Relaxed structures: PdPtS2

In PdPtS2, one Pt atom in 8 (site 2 of 2) was replaced by Cu, Sb or Bi. All runs used one cell of 32 atoms, in which the atoms and the lattice relaxed.

Cu substituting for Pt (site 2 of 2) in PdPtS2 (Pmm2), 1 in 8, relaxed in PBEsol (VASP):
{"group": "Fmm2", "cell": {"a": 12.17, "b": 13.864, "c": 13.89}, "sites": [["Cu", "4a", 0, 0, 0.8779], ["Pd", "4a", 0, 0, 0.1281], ["Pd", "4a", 0, 0, 0.6203], ["Pd", "8c", 0, 0.2499, 0.6241], ["Pd", "16e", 0.2494, 0.125, 0.7502], ["Pt", "4a", 0, 0, 0.3749], ["Pt", "8c", 0, 0.2492, 0.8758], ["Pt", "16e", 0.2494, 0.1246, 0.9996], ["S", "16e", 0.1233, 0.1232, 0.8755], ["S", "16e", 0.1247, 0.1255, 0.3753], ["S", "16e", 0.1256, 0.1252, 0.1252], ["S", "16e", 0.1257, 0.125, 0.6239]]}

Sb substituting for Pt (site 2 of 2) in PdPtS2 (Pmm2), 1 in 8, relaxed in PBEsol (VASP):
{"group": "Fmm2", "cell": {"a": 12.278, "b": 13.979, "c": 14.013}, "sites": [["Pd", "4a", 0, 0, 0.1203], ["Pd", "4a", 0, 0, 0.6163], ["Pd", "8c", 0, 0.2491, 0.6228], ["Pd", "16e", 0.2487, 0.1276, 0.2476], ["Pt", "4a", 0, 0, 0.3779], ["Pt", "8c", 0, 0.2493, 0.3744], ["Pt", "16e", 0.2483, 0.1313, 0.4989], ["S", "16e", 0.1238, 0.1251, 0.3743], ["S", "16e", 0.1253, 0.1251, 0.6229], ["S", "16e", 0.1267, 0.1273, 0.1232], ["S", "16e", 0.1303, 0.1336, 0.8733], ["Sb", "4a", 0, 0, 0.9305]]}

Bi substituting for Pt (site 2 of 2) in PdPtS2 (Pmm2), 1 in 8, relaxed in PBEsol (VASP):
{"group": "Fmm2", "cell": {"a": 12.276, "b": 14.083, "c": 14.02}, "sites": [["Bi", "4a", 0, 0, 0.3171], ["Pd", "4a", 0, 0, 0.122], ["Pd", "4a", 0, 0, 0.6319], ["Pd", "8c", 0, 0.2486, 0.6277], ["Pd", "16e", 0.2482, 0.13, 0.003], ["Pt", "4a", 0, 0, 0.874], ["Pt", "8c", 0, 0.2467, 0.8758], ["Pt", "16e", 0.2481, 0.1317, 0.7513], ["S", "16e", 0.124, 0.1243, 0.876], ["S", "16e", 0.1252, 0.1249, 0.6271], ["S", "16e", 0.126, 0.128, 0.1269], ["S", "16e", 0.1318, 0.1379, 0.3777]]}
